Relaxed structures: Bi7As3

Biaxial strain was applied to Bi7As3 in the (010) plane. Positive strain is tensile. Indices refer to the conventional cell of the ordered crystal (Cm). The atoms and the rest of the lattice relaxed, so that the only stress is the imposed one.

Bi7As3 (Cm), -1% biaxial strain in the (010) plane, relaxed in PBE (Quantum ESPRESSO):
{"group": "Cm", "cell": {"a": 8.33, "b": 4.364, "c": 17.755, "beta": 95.41}, "sites": [["As", "2a", 0.1031, 0, 0.1538], ["As", "2a", 0.2091, 0.5, 0.2277], ["As", "2a", 0.3243, 0, 0.0682], ["Bi", "2a", 0.0282, 0.5, 0.6463], ["Bi", "2a", 0.1174, 0, 0.4279], ["Bi", "2a", 0.1846, 0.5, 0.982], ["Bi", "2a", 0.2743, 0, 0.7625], ["Bi", "2a", 0.364, 0.5, 0.5434], ["Bi", "2a", 0.4366, 0.5, 0.8653], ["Bi", "2a", 0.4585, 0, 0.323]]}

Bi7As3 (Cm), -2% biaxial strain in the (010) plane, relaxed in PBE (Quantum ESPRESSO):
{"group": "Cm", "cell": {"a": 8.246, "b": 4.398, "c": 17.576, "beta": 95.41}, "sites": [["As", "2a", 0.1019, 0, 0.1546], ["As", "2a", 0.2114, 0.5, 0.2267], ["As", "2a", 0.3241, 0, 0.0679], ["Bi", "2a", 0.0292, 0.5, 0.6463], ["Bi", "2a", 0.1198, 0, 0.4274], ["Bi", "2a", 0.182, 0.5, 0.9827], ["Bi", "2a", 0.2725, 0, 0.7629], ["Bi", "2a", 0.3638, 0.5, 0.5433], ["Bi", "2a", 0.4363, 0.5, 0.8655], ["Bi", "2a", 0.4591, 0, 0.3228]]}

Bi7As3 (Cm), -3% biaxial strain in the (010) plane, relaxed in PBE (Quantum ESPRESSO):
{"group": "Cm", "cell": {"a": 8.162, "b": 4.432, "c": 17.397, "beta": 95.41}, "sites": [["As", "2a", 0.1008, 0, 0.1556], ["As", "2a", 0.214, 0.5, 0.2257], ["As", "2a", 0.3236, 0, 0.0674], ["Bi", "2a", 0.0303, 0.5, 0.6461], ["Bi", "2a", 0.1224, 0, 0.4269], ["Bi", "2a", 0.1789, 0.5, 0.9835], ["Bi", "2a", 0.2706, 0, 0.7631], ["Bi", "2a", 0.3637, 0.5, 0.5433], ["Bi", "2a", 0.4355, 0.5, 0.8656], ["Bi", "2a", 0.4603, 0, 0.3227]]}

Bi7As3 (Cm), -3% biaxial strain in the (010) plane, other dimensions held, relaxed in PBE (Quantum ESPRESSO):
{"group": "Cm", "cell": {"a": 8.162, "b": 4.333, "c": 17.397, "beta": 95.41}, "sites": [["As", "2a", 0.0989, 0, 0.1537], ["As", "2a", 0.211, 0.5, 0.2266], ["As", "2a", 0.3287, 0, 0.0692], ["Bi", "2a", 0.0311, 0.5, 0.6465], ["Bi", "2a", 0.1201, 0, 0.4272], ["Bi", "2a", 0.1827, 0.5, 0.9831], ["Bi", "2a", 0.2717, 0, 0.7628], ["Bi", "2a", 0.3613, 0.5, 0.5428], ["Bi", "2a", 0.4397, 0.5, 0.8662], ["Bi", "2a", 0.4548, 0, 0.3219]]}
